Computed properties of MnRuIn2Sn2 (P4212)

MnRuIn2Sn2 was modelled from RuSn2 (I4/mcm) by making a 1 + 1 superlattice of Sn and In (001) planes, then replacing 50% of the Ru by Mn in an ordered pattern.

PBEsol: plane-wave DFT (VASP), gave the structure
MACE-MPA-0: machine-learned potential, relaxed for itself
r2SCAN: meta-GGA DFT (VASP), at the PBEsol geometry

Computing times, on virtual CPUs of a shared AMD EPYC server
Method | k-points | One run
PBEsol (VASP) | 5×5×5 | not given
r2SCAN (VASP) | 5×5×5 | not given
MACE-MPA-0 | n/a | under 1 s on 1 CPU
PBEsol+DMFT (w2dynamics) | 6×6×6 | 24 min on 8 CPUs
One run is the wall time to compute the 12-atom cell from scratch, at fixed geometry with those k-points, plus any analysis of its bands, orbitals and charges, which differs between methods. DMFT's k-points and times are for primitive cells, which can have fewer atoms, and one run covers its bands and all the iterations of its loop.

The formation energy's elemental references include antiferromagnetic fcc Mn. The density of states is a broadened average over interpolated bands, and can be 20% or more from the value at the Fermi level itself. The spins were started parallel, and another order may lie lower.

Tetragonal, P4212 (No. 90), with a = 6.553 Å, c = 5.423 Å
Mn 2c (0, 1/2, 0.256)
Ru 2c (1/2, 0, 0.259)
In 4e (0.185, 0.185, 0)
Sn 4f (0.343, 0.343, 1/2)

Property | Method and value
Formation energy (eV/atom) | PBEsol gives −0.070, MACE-MPA-0 gives −0.066
Spin moment per atom (μB) | PBEsol gives 0.50, r2SCAN gives 0.57
Volume per atom (Å³) | PBEsol gives 19.40, MACE-MPA-0 gives 20.25
Bulk modulus (GPa) | MACE-MPA-0 gives 71
Density of states within 0.4 eV of E_F (states/eV per atom) | PBEsol gives 0.59, r2SCAN gives 0.50

It has no band gap in PBEsol, and the states at the Fermi level are mainly Mn d and Ru d. Dynamical mean-field theory (PBEsol+DMFT in w2dynamics; U = 6 eV and J = 0.76 eV on Mn d; U = 4.7 eV and J = 0.62 eV on Ru d) describes the paramagnet at 600 K. Such results depend on U and J. The paramagnet is a bad metal, in which d electrons of Mn scatter too strongly to form quasiparticles, so it has no mass enhancement. It has unscreened d moments of up to 3.0 μB.

At 0 K, MACE-MPA-0 finds no imaginary vibration at the zone centre. Its PBEsol energy of mixing from RuInSn and MnInSn in the P4/mbm structure is −21 meV/atom.